Relaxed structures from a DFT study of interstitial Mo in HfSiO4 (I41/amd)

They can include metastable forms and reference structures, such as a clean host or a free molecule. Learned potentials proposed many of the starting structures, and made any amorphous part.

A periodic cell (Hf42MoO168Si42), relaxed in r2SCAN:
253
Lattice="-13.1625 0 5.9708 -6.5812 -13.1625 0 3.2906 3.2906 14.927" pbc="T T T"
O -4.506 -8.231 0.34
Si -3.291 -4.93 0.746
O -6.69 -10.264 1.135
O -7.067 -12.711 1.151
O -9.89 -12.726 1.819
O -3.287 -6.145 1.827
O -3.304 -3.717 1.829
Si -6.708 -11.462 2.221
Si -6.582 -4.929 2.242
Hf -3.304 -1.64 2.233
O -5.367 -8.23 2.647
O -7.801 -8.216 2.659
O -1.224 -1.689 2.659
O -5.369 -1.638 2.655
O -11.953 -11.515 3.317
O -7.798 -4.932 3.321
O -5.365 -4.935 3.321
O -7.826 -11.448 3.383
Hf -9.891 -11.511 3.74
Si -6.579 -8.223 3.731
Hf -9.871 -4.938 3.731
Hf -3.29 -4.931 3.733
Si -6.585 -1.643 3.734
O -9.882 -9.441 4.146
O -9.875 -7.009 4.147
O -3.293 -7.007 4.148
O -9.871 -2.862 4.132
O -3.297 -2.859 4.146
O -3.285 -0.425 4.143
O -13.154 -9.443 4.808
O -6.563 -9.442 4.81
O -13.161 -7.013 4.81
O -6.578 -7.009 4.813
O -6.574 -2.86 4.812
O -6.586 -0.426 4.815
O -0.018 -0.415 4.804
Hf -13.146 -11.513 5.215
Hf -6.593 -11.511 5.243
Si -9.874 -8.226 5.226
Hf -13.164 -4.946 5.222
Hf -6.579 -4.934 5.226
Si -9.854 -1.648 5.211
Si -3.286 -1.642 5.223
O -11.083 -11.516 5.64
O -15.211 -11.45 5.574
O -11.086 -4.938 5.635
O -8.654 -4.938 5.639
O -4.505 -4.937 5.638
O -2.073 -4.935 5.638
O -17.656 -11.493 5.714
O -8.657 -11.518 5.656
O -11.115 -1.644 6.246
O -15.234 -8.219 6.299
O -11.089 -8.229 6.306
O -8.653 -8.231 6.301
O -4.508 -8.221 6.308
O -8.648 -1.689 6.297
O -4.501 -1.64 6.303
O -2.068 -1.645 6.301
Si -16.329 -11.462 6.735
Si -9.872 -11.52 6.728
Hf -13.162 -8.23 6.72
Hf -6.58 -8.222 6.715
Si -9.872 -4.948 6.717
Si -3.289 -4.937 6.719
Hf -13.252 -1.691 6.672
Hf -6.567 -1.644 6.723
O -13.161 -10.302 7.131
O -6.58 -10.299 7.131
O -13.16 -6.164 7.132
O -6.582 -6.153 7.132
O -13.16 -3.743 7.119
O -6.566 -3.722 7.127
O -6.565 0.433 7.136
O 0.001 0.43 7.131
Mo -11.518 0.198 7.464
O -16.347 -10.265 7.822
O -9.871 -10.301 7.801
O -9.872 -6.166 7.794
O -3.291 -6.153 7.8
O -9.875 -3.743 7.807
O -3.285 -3.72 7.797
O -3.286 0.424 7.801
O -9.388 0.451 7.806
Si -13.14 -11.512 8.218
Hf -16.448 -8.208 8.222
Hf -9.874 -8.232 8.21
Hf -3.292 -8.226 8.21
Si -13.162 -4.946 8.21
Si -6.577 -4.936 8.211
Hf -3.273 -1.648 8.21
Si 0 1.646 8.21
Hf -9.782 -1.691 8.255
O -14.374 -8.216 8.628
O -11.943 -8.23 8.627
O -7.798 -8.227 8.62
O -5.364 -8.225 8.624
O -7.729 -1.682 8.626
O -5.325 -1.645 8.631
O -1.205 -1.647 8.62
O -11.92 -1.644 8.679
O -18.543 -11.494 9.213
O -14.319 -11.459 9.342
O -11.918 -11.518 9.288
O -14.379 -4.935 9.289
O -11.947 -4.937 9.291
O -7.794 -4.935 9.29
O -5.362 -4.937 9.29
O -1.215 1.646 9.289
O 1.216 1.648 9.285
Hf -16.408 -11.52 9.695
Si -13.158 -8.222 9.707
Si -6.582 -8.226 9.7
Hf -9.87 -4.945 9.704
Hf -3.29 -4.936 9.704
Si -13.18 -1.647 9.716
Si -6.533 -1.649 9.716
Si 0.01 -1.647 9.702
Hf -3.285 1.642 9.708
O -16.454 -9.442 10.124
O -9.871 -9.445 10.117
O -9.874 -7.013 10.115
O -3.281 -7.013 10.123
O -9.839 -2.876 10.141
O -3.278 -2.864 10.119
O -9.828 -0.434 10.131
O -3.274 -0.431 10.12
O -13.149 -9.432 10.795
O -6.583 -9.443 10.777
O -13.163 -7.003 10.784
O -6.583 -7.01 10.78
O -13.162 -2.86 10.796
O -6.551 -2.862 10.795
O -6.56 -0.427 10.788
O 0.005 -0.43 10.778
Hf -13.15 -11.509 11.201
Si -16.455 -8.225 11.199
Si -9.879 -8.228 11.194
Si -3.282 -8.231 11.203
Hf -13.163 -4.936 11.197
Hf -6.581 -4.934 11.198
Si -9.856 -1.649 11.208
Si -3.281 -1.648 11.197
Hf -0.006 1.645 11.191
O -17.674 -11.531 11.587
O -15.238 -11.516 11.611
O -11.089 -4.937 11.608
O -8.656 -4.942 11.608
O -4.506 -4.936 11.607
O -2.075 -4.933 11.606
O -4.505 1.645 11.609
O -2.077 1.648 11.609
O 2.066 1.641 11.591
O -15.238 -8.223 12.278
O -11.093 -8.223 12.275
O -8.664 -8.225 12.272
O -4.509 -8.227 12.271
O -11.083 -1.642 12.273
O -8.645 -1.648 12.291
O -4.497 -1.644 12.278
O -2.068 -1.647 12.279
Hf -13.166 -8.222 12.686
Hf -6.597 -8.218 12.682
Si -9.872 -4.935 12.687
Si -3.29 -4.936 12.686
Hf -13.157 -1.645 12.692
Hf -6.571 -1.644 12.694
Hf 0.002 -1.647 12.688
Si -9.884 1.643 12.679
Si -3.293 1.646 12.69
O -13.166 -10.298 13.106
O -6.599 -10.298 13.095
O -13.164 -6.15 13.103
O -6.597 -6.141 13.09
O -13.159 -3.718 13.105
O -6.583 -3.713 13.103
O -6.584 0.431 13.105
O -0.027 0.427 13.088
O -16.466 -10.301 13.76
O -9.887 -10.299 13.765
O -9.879 -6.15 13.767
O -3.292 -6.152 13.761
O -9.873 -3.718 13.766
O -3.288 -3.718 13.766
O -9.877 0.429 13.763
O -3.298 0.429 13.767
Hf -9.881 -8.224 14.176
Hf -3.338 -8.231 14.187
Si -13.162 -4.935 14.183
Si -6.587 -4.93 14.178
Hf -9.864 -1.646 14.185
Hf -3.288 -1.641 14.182
Si -6.59 1.647 14.183
Si -0.047 1.642 14.166
O -5.427 -8.167 14.541
O -14.383 -8.228 14.593
O -11.953 -8.223 14.593
O -7.828 -8.226 14.595
O -11.938 -1.646 14.592
O -7.794 -1.643 14.6
O -5.361 -1.643 14.596
O -1.217 -1.643 14.595
O -14.378 -4.936 15.262
O -11.947 -4.936 15.263
O -7.802 -4.935 15.259
O -5.372 -4.922 15.258
O -7.807 1.647 15.26
O -5.375 1.647 15.264
O -1.255 1.649 15.252
O 1.148 1.609 15.257
Si -13.168 -8.226 15.671
Si -6.606 -8.218 15.665
Hf -9.873 -4.935 15.671
Hf -3.296 -4.917 15.663
Si -6.577 -1.644 15.675
Hf -9.878 1.644 15.667
Hf -3.306 1.649 15.676
O -16.45 -9.444 16.087
O -9.879 -9.443 16.081
O -9.874 -7.006 16.082
O -9.87 -2.862 16.085
O -3.291 -2.853 16.087
O -9.87 -0.428 16.086
O -3.293 -0.423 16.09
O -13.168 -9.443 16.75
O -13.169 -7.009 16.751
O -6.586 -7.007 16.752
O -13.16 -2.862 16.752
O -6.579 -2.859 16.756
O -6.58 -0.426 16.752
Si -9.874 -8.225 17.155
Hf -13.166 -4.933 17.167
Hf -6.582 -4.934 17.164
Si -9.871 -1.647 17.164
Hf -6.586 1.645 17.163
O -11.091 -4.939 17.581
O -8.656 -4.934 17.576
O -8.659 1.648 17.581
O -4.513 1.647 17.583
O -11.09 -8.227 18.227
O -11.089 -1.655 18.241
O -8.655 -1.647 18.245
O -15.235 -8.243 18.266
Hf -13.154 -8.221 18.639
Si -9.887 1.641 18.645
Si -9.871 -4.937 18.656
O -13.181 -6.153 19.072
O -13.167 -3.72 19.072
O -6.563 2.875 19.079
O -9.904 0.413 19.712
O -9.918 2.855 19.723
Si -13.166 -4.935 20.153
O -11.948 -1.643 20.563

A periodic cell (Hf42MoO168Si42, charge -2), relaxed in r2SCAN:
253
Lattice="-13.1625 0 5.9708 -6.5812 -13.1625 0 3.2906 3.2906 14.927" pbc="T T T"
O -4.512 -8.226 0.358
Si -3.299 -4.933 0.751
O -7.06 -12.811 1.002
O -6.669 -10.272 1.187
O -9.876 -12.733 1.809
O -3.293 -6.14 1.84
O -3.31 -3.717 1.829
Si -6.587 -4.935 2.238
Hf -3.29 -1.637 2.23
Si -6.321 -11.431 2.37
O -5.365 -1.636 2.65
O -7.818 -8.181 2.665
O -5.387 -8.191 2.697
O -1.237 -1.674 2.659
O -11.916 -11.515 3.311
O -7.805 -4.927 3.316
O -5.371 -4.914 3.318
O -7.721 -11.523 3.354
Hf -9.776 -11.515 3.72
O -5.449 -10.772 3.655
Hf -9.876 -4.943 3.725
Hf -3.302 -4.927 3.738
Si -6.58 -1.635 3.727
Si -6.62 -8.187 3.767
O -9.836 -2.878 4.095
O -3.304 -2.857 4.147
O -3.28 -0.422 4.14
O -9.864 -9.437 4.157
O -9.89 -7.009 4.155
O -3.296 -6.987 4.175
O -13.161 -9.442 4.804
O -13.167 -7.012 4.806
O -6.576 -6.939 4.815
O -6.573 -2.849 4.807
O -6.583 -0.421 4.807
O 0.018 -0.389 4.819
O -6.821 -9.295 4.946
Hf -13.127 -11.508 5.205
Si -9.89 -8.222 5.239
Hf -13.172 -4.953 5.229
Hf -6.584 -4.91 5.232
Si -9.859 -1.69 5.204
Si -3.288 -1.637 5.219
Hf -6.585 -11.414 5.258
O -11.084 -11.513 5.641
O -15.193 -11.433 5.562
O -11.093 -4.933 5.637
O -8.662 -4.932 5.644
O -4.511 -4.922 5.646
O -2.078 -4.921 5.647
O -17.616 -11.504 5.666
O -8.665 -11.502 5.651
O -11.112 -1.817 6.22
O -15.237 -8.193 6.289
O -11.119 -8.239 6.304
O -4.527 -8.236 6.304
O -8.642 -1.703 6.282
O -4.503 -1.634 6.3
O -2.071 -1.642 6.298
O -8.709 -8.16 6.357
Hf -13.264 -1.679 6.624
Si -9.88 -11.512 6.725
Si -16.322 -11.438 6.723
Hf -13.184 -8.234 6.723
Hf -6.615 -8.186 6.74
Si -9.88 -4.941 6.722
Si -3.294 -4.935 6.726
Hf -6.575 -1.624 6.72
O -13.175 -10.296 7.134
O -13.162 -6.169 7.138
O -6.59 -6.125 7.144
O -13.203 -3.757 7.107
O -6.567 -3.701 7.136
O -6.568 0.441 7.132
O -6.594 -10.278 7.167
O -0.03 0.426 7.164
Mo -11.527 0.194 7.354
O -9.39 0.434 7.735
O -9.875 -10.296 7.805
O -16.306 -10.217 7.778
O -9.9 -6.156 7.806
O -3.301 -6.154 7.804
O -9.858 -3.747 7.822
O -3.291 -3.719 7.804
O -3.287 0.431 7.802
Si -13.186 -11.509 8.226
Si -6.598 -11.514 8.222
Hf -9.89 -8.224 8.219
Hf -3.301 -8.243 8.218
Si -13.177 -4.943 8.208
Si -6.582 -4.912 8.221
Hf -9.802 -1.671 8.236
Hf -3.276 -1.644 8.207
Hf -16.462 -8.209 8.253
O -14.377 -8.183 8.623
O -11.952 -8.224 8.636
O -7.808 -8.209 8.642
O -5.369 -8.211 8.637
O -7.735 -1.675 8.619
O -1.214 -1.656 8.621
O -11.937 -1.639 8.611
O -5.325 -1.639 8.633
O -14.368 -11.476 9.336
O -11.94 -11.511 9.276
O -14.389 -4.93 9.295
O -11.96 -4.923 9.288
O -7.797 -4.926 9.3
O -5.365 -4.925 9.298
O 1.202 1.643 9.291
O -1.23 1.654 9.306
Hf -16.652 -11.561 9.56
Si -13.172 -8.206 9.711
Si -6.584 -8.221 9.712
Hf -9.88 -4.935 9.703
Hf -3.295 -4.95 9.716
Si 0.001 -1.653 9.697
Si -13.17 -1.588 9.689
Si -6.54 -1.646 9.71
Hf -3.313 1.645 9.713
O -16.405 -9.422 10.109
O -9.879 -9.441 10.125
O -9.88 -7.008 10.124
O -3.284 -7.023 10.127
O -9.856 -2.88 10.144
O -3.283 -2.871 10.123
O -9.839 -0.445 10.105
O -3.28 -0.435 10.121
O -13.163 -9.413 10.798
O -6.591 -9.443 10.781
O -13.171 -6.985 10.787
O -6.587 -7.005 10.79
O -6.559 -2.863 10.789
O -13.151 -2.824 10.77
O -6.56 -0.433 10.789
O -0.006 -0.437 10.774
Hf -13.217 -11.504 11.174
Si -16.461 -8.235 11.201
Si -9.88 -8.225 11.202
Si -3.279 -8.242 11.217
Hf -13.171 -4.906 11.192
Hf -6.585 -4.932 11.206
Si -3.287 -1.653 11.197
Si -9.862 -1.64 11.197
Hf -0.018 1.644 11.185
O -2.085 -4.95 11.613
O -11.098 -4.935 11.609
O -8.663 -4.943 11.612
O -4.512 -4.949 11.617
O -4.527 1.641 11.598
O -2.093 1.644 11.614
O 2.058 1.613 11.568
O -17.677 -11.616 11.653
O -15.197 -11.536 11.675
O -15.253 -8.215 12.296
O -11.097 -8.216 12.278
O -8.664 -8.227 12.28
O -4.515 -8.242 12.267
O -4.504 -1.654 12.276
O -2.074 -1.654 12.278
O -11.076 -1.637 12.28
O -8.649 -1.647 12.281
Hf -13.175 -8.219 12.689
Hf -6.577 -8.218 12.69
Si -3.298 -4.96 12.705
Si -9.881 -4.938 12.687
Hf -0.007 -1.654 12.684
Hf -13.153 -1.614 12.669
Hf -6.579 -1.635 12.687
Si -9.862 1.619 12.685
Si -3.32 1.638 12.683
O -13.152 -10.287 13.11
O -6.602 -10.307 13.094
O -13.171 -6.141 13.104
O -6.61 -6.135 13.091
O -13.165 -3.706 13.096
O -6.59 -3.713 13.103
O -6.569 0.422 13.114
O -0.046 0.419 13.076
O -16.477 -10.314 13.768
O -9.905 -10.304 13.759
O -9.887 -6.154 13.767
O -3.302 -6.165 13.787
O -9.878 -3.723 13.766
O -3.292 -3.726 13.766
O -9.858 0.42 13.799
O -3.315 0.42 13.762
Hf -9.877 -8.231 14.179
Si -13.169 -4.923 14.178
Si -6.593 -4.93 14.182
Hf -3.295 -1.661 14.186
Hf -9.871 -1.645 14.183
Si -6.587 1.65 14.172
Si -0.064 1.63 14.159
Hf -3.336 -8.285 14.28
O -5.434 -8.148 14.528
O -14.384 -8.226 14.601
O -11.95 -8.217 14.596
O -7.826 -8.225 14.608
O -11.943 -1.654 14.594
O -7.801 -1.661 14.595
O -5.367 -1.659 14.592
O -1.224 -1.644 14.598
O -1.272 1.648 15.24
O 1.128 1.569 15.244
O -14.384 -4.931 15.262
O -11.954 -4.929 15.259
O -7.811 -4.939 15.26
O -5.383 -4.922 15.264
O -5.376 1.646 15.261
O -7.801 1.653 15.252
Si -13.165 -8.227 15.675
Si -6.586 -8.217 15.668
Hf -3.303 -4.975 15.69
Hf -9.881 -4.943 15.67
Si -6.584 -1.657 15.668
Hf -9.882 1.636 15.656
Hf -3.31 1.645 15.671
O -16.449 -9.453 16.09
O -9.868 -9.443 16.077
O -9.865 -7.009 16.084
O -9.871 -2.875 16.084
O -3.295 -2.857 16.085
O -9.879 -0.447 16.089
O -3.301 -0.426 16.087
O -6.585 -0.435 16.734
O -13.154 -9.446 16.75
O -13.16 -7.009 16.752
O -6.565 -7.008 16.759
O -13.17 -2.869 16.75
O -6.589 -2.865 16.756
Si -9.843 -8.229 17.162
Hf -13.177 -4.941 17.173
Hf -6.581 -4.941 17.172
Si -9.878 -1.662 17.166
Hf -6.585 1.638 17.151
O -8.656 1.594 17.549
O -11.098 -4.938 17.58
O -8.662 -4.937 17.578
O -4.506 1.652 17.574
O -15.214 -8.25 18.247
O -11.072 -8.235 18.219
O -11.101 -1.679 18.235
O -8.66 -1.659 18.242
Si -9.886 1.601 18.609
Hf -13.155 -8.234 18.651
Si -9.878 -4.937 18.656
O -13.186 -6.148 19.074
O -13.191 -3.723 19.071
O -6.579 2.847 19.079
O -9.884 2.823 19.65
O -9.936 0.378 19.677
Si -13.18 -4.934 20.163
O -11.963 -1.658 20.558

A periodic cell (Hf42MoO168Si42, charge -4), relaxed in r2SCAN:
253
Lattice="-13.1625 0 5.9708 -6.5812 -13.1625 0 3.2906 3.2906 14.927" pbc="T T T"
O -4.496 -8.197 0.306
Si -3.293 -4.946 0.754
O -7.052 -12.848 1.059
O -6.675 -10.257 1.238
O -9.859 -12.739 1.816
O -3.286 -6.156 1.836
O -3.305 -3.727 1.832
Si -6.582 -4.943 2.236
Hf -3.278 -1.641 2.233
Si -6.308 -11.446 2.393
O -7.807 -8.169 2.672
O -5.373 -8.191 2.683
O -1.234 -1.701 2.672
O -5.363 -1.64 2.654
O -11.908 -11.521 3.309
O -7.798 -4.928 3.318
O -5.366 -4.923 3.315
O -7.723 -11.528 3.377
Hf -9.792 -11.521 3.724
O -5.445 -10.753 3.663
Hf -3.294 -4.955 3.726
Hf -9.868 -4.918 3.738
Si -6.579 -1.638 3.73
Si -6.6 -8.195 3.759
O -9.853 -2.848 4.126
O -3.285 -0.436 4.144
O -9.855 -9.435 4.156
O -9.882 -7 4.162
O -3.288 -6.998 4.172
O -3.305 -2.874 4.151
O -13.18 -9.444 4.795
O -13.154 -7.014 4.803
O -6.556 -6.945 4.811
O -6.571 -2.857 4.804
O -6.588 -0.427 4.811
O 0.02 -0.426 4.833
O -6.825 -9.295 4.945
Hf -13.246 -11.52 5.228
Hf -6.585 -11.426 5.248
Si -9.886 -8.22 5.236
Hf -13.168 -4.952 5.232
Hf -6.574 -4.917 5.228
Si -3.296 -1.652 5.22
Si -9.882 -1.626 5.23
O -15.309 -11.537 5.581
O -11.131 -11.52 5.644
O -11.083 -4.929 5.646
O -8.653 -4.936 5.644
O -4.505 -4.93 5.643
O -2.071 -4.935 5.644
O -8.689 -11.512 5.655
O -4.518 -8.257 6.29
O -15.224 -8.181 6.288
O -11.116 -8.25 6.299
O -11.123 -1.812 6.259
O -8.64 -1.691 6.283
O -2.083 -1.652 6.305
O -4.512 -1.647 6.301
O -8.706 -8.165 6.355
Si -16.72 -11.46 6.568
Hf -13.263 -1.673 6.613
Si -9.918 -11.522 6.714
Hf -13.183 -8.247 6.717
Hf -6.608 -8.196 6.733
Si -9.867 -4.943 6.729
Si -3.288 -4.944 6.72
Hf -6.597 -1.629 6.722
O -13.213 -10.31 7.127
O -13.148 -6.182 7.14
O -6.585 -6.133 7.141
O -13.212 -3.775 7.093
O -6.556 -3.713 7.132
O -6.593 0.423 7.144
O -6.605 -10.286 7.162
O -0.044 0.414 7.163
Mo -11.522 0.122 7.474
O -16.366 -10.264 7.723
O -9.893 -10.306 7.802
O -9.896 -6.172 7.799
O -3.296 -6.165 7.792
O -9.818 -3.768 7.839
O -3.286 -3.728 7.799
O -3.307 0.424 7.799
O -9.408 0.331 7.895
Si -13.221 -11.519 8.225
Hf -16.455 -8.286 8.217
Hf -3.292 -8.259 8.201
Hf -9.882 -8.236 8.217
Si -13.168 -4.95 8.204
Si -6.571 -4.92 8.219
Hf -3.275 -1.652 8.203
Si -0.028 1.64 8.215
Hf -9.777 -1.668 8.308
O -14.367 -8.204 8.617
O -11.944 -8.243 8.635
O -7.805 -8.215 8.63
O -5.369 -8.214 8.629
O -7.706 -1.723 8.634
O -1.214 -1.654 8.62
O -5.308 -1.649 8.646
O -11.911 -1.817 8.675
O -11.954 -11.518 9.263
O -14.377 -4.941 9.293
O -11.95 -4.933 9.288
O -7.782 -4.936 9.302
O -5.351 -4.932 9.291
O -1.243 1.643 9.297
O 1.194 1.636 9.28
O -14.372 -11.473 9.357
Hf -16.644 -11.604 9.488
Si -13.166 -8.222 9.707
Si -6.586 -8.225 9.708
Hf -9.865 -4.951 9.702
Hf -3.278 -4.969 9.715
Si -6.519 -1.665 9.723
Si -13.158 -1.629 9.695
Si 0.002 -1.638 9.694
Hf -3.325 1.637 9.705
O -9.867 -9.452 10.126
O -16.382 -9.437 10.088
O -9.864 -7.021 10.124
O -3.258 -7.035 10.099
O -3.266 -2.881 10.127
O -3.28 -0.442 10.119
O -9.81 -2.925 10.195
O -9.836 -0.479 10.189
O -6.621 -9.458 10.758
O -13.151 -9.424 10.799
O -13.163 -6.999 10.78
O -6.607 -7 10.771
O -6.538 -2.877 10.806
O -13.183 -2.849 10.803
O -6.558 -0.448 10.797
O -0.009 -0.424 10.769
Hf -13.226 -11.514 11.178
Si -16.451 -8.256 11.181
Si -3.297 -8.266 11.188
Si -9.856 -8.237 11.207
Hf -13.166 -4.918 11.193
Hf -6.568 -4.95 11.209
Si -9.852 -1.684 11.242
Si -3.28 -1.659 11.196
Hf -0.024 1.653 11.181
O -11.089 -4.952 11.616
O -8.646 -4.965 11.621
O -4.49 -4.955 11.601
O -2.06 -4.976 11.624
O -4.529 1.633 11.594
O -2.098 1.633 11.611
O 2.049 1.617 11.56
O -17.698 -11.64 11.668
O -15.183 -11.55 11.704
O -4.583 -8.25 12.137
O -15.244 -8.233 12.282
O -11.082 -8.223 12.271
O -8.646 -8.234 12.29
O -11.074 -1.692 12.312
O -8.637 -1.679 12.324
O -4.497 -1.655 12.274
O -2.067 -1.642 12.275
Hf -13.161 -8.231 12.684
Hf -6.521 -8.225 12.706
Si -9.868 -4.953 12.689
Si -3.286 -4.971 12.708
Hf -13.157 -1.626 12.67
Hf -6.567 -1.642 12.704
Hf -0.002 -1.639 12.683
Si -9.873 1.599 12.676
Si -3.323 1.632 12.681
O -13.139 -10.295 13.113
O -6.612 -10.314 13.087
O -13.164 -6.15 13.097
O -6.584 -6.137 13.094
O -13.161 -3.715 13.099
O -6.572 -3.716 13.113
O -6.558 0.412 13.123
O -0.046 0.423 13.078
O -3.288 -3.71 13.741
O -16.482 -10.33 13.754
O -9.902 -10.31 13.757
O -9.871 -6.165 13.769
O -3.357 -6.149 13.803
O -9.86 -3.739 13.771
O -9.863 0.403 13.799
O -3.318 0.416 13.762
Hf -9.845 -8.238 14.181
Si -13.162 -4.933 14.172
Si -6.571 -4.935 14.187
Hf -9.862 -1.654 14.202
Hf -3.284 -1.667 14.186
Si -6.583 1.643 14.178
Si -0.068 1.632 14.161
Hf -3.087 -8.324 14.41
O -5.372 -8.188 14.522
O -14.37 -8.233 14.575
O -11.933 -8.211 14.579
O -7.794 -8.225 14.625
O -7.787 -1.654 14.615
O -5.358 -1.654 14.602
O -11.938 -1.65 14.603
O -1.221 -1.628 14.603
O -11.939 -4.929 15.243
O -7.803 1.643 15.248
O -1.279 1.646 15.239
O 1.118 1.565 15.249
O -14.377 -4.93 15.251
O -7.793 -4.947 15.26
O -5.372 -4.906 15.277
O -5.37 1.637 15.263
Hf -9.885 1.635 15.644
Si -13.153 -8.23 15.655
Si -6.522 -8.229 15.659
Hf -3.284 -4.993 15.671
Hf -9.857 -4.946 15.669
Si -6.57 -1.648 15.687
Hf -3.313 1.643 15.676
O -16.458 -9.465 16.039
O -9.865 -9.443 16.079
O -9.855 -7.011 16.085
O -9.843 -2.871 16.079
O -3.29 -2.86 16.078
O -9.876 -0.447 16.096
O -3.297 -0.427 16.092
O -13.137 -9.453 16.71
O -13.157 -6.996 16.714
O -13.166 -2.851 16.743
O -6.527 -7.015 16.756
O -6.576 -2.86 16.768
O -6.572 -0.426 16.755
Si -9.832 -8.229 17.169
Hf -13.134 -4.912 17.152
Hf -6.556 -4.946 17.175
Si -9.867 -1.663 17.169
Hf -6.595 1.666 17.174
O -11.037 -4.873 17.526
O -8.672 1.6 17.538
O -8.627 -4.951 17.586
O -4.504 1.65 17.577
O -15.225 -8.333 18.183
O -11.063 -8.222 18.224
O -11.095 -1.685 18.229
O -8.65 -1.662 18.246
Hf -13.168 -8.14 18.632
Si -9.858 -4.936 18.648
Si -9.895 1.606 18.607
O -12.915 -6.013 18.937
O -6.611 2.868 19.047
O -13.194 -3.668 19.074
O -9.935 0.365 19.656
O -9.908 2.812 19.66
Si -13.141 -4.917 20.128
O -14.292 -7.47 20.222
O -11.958 -1.658 20.558
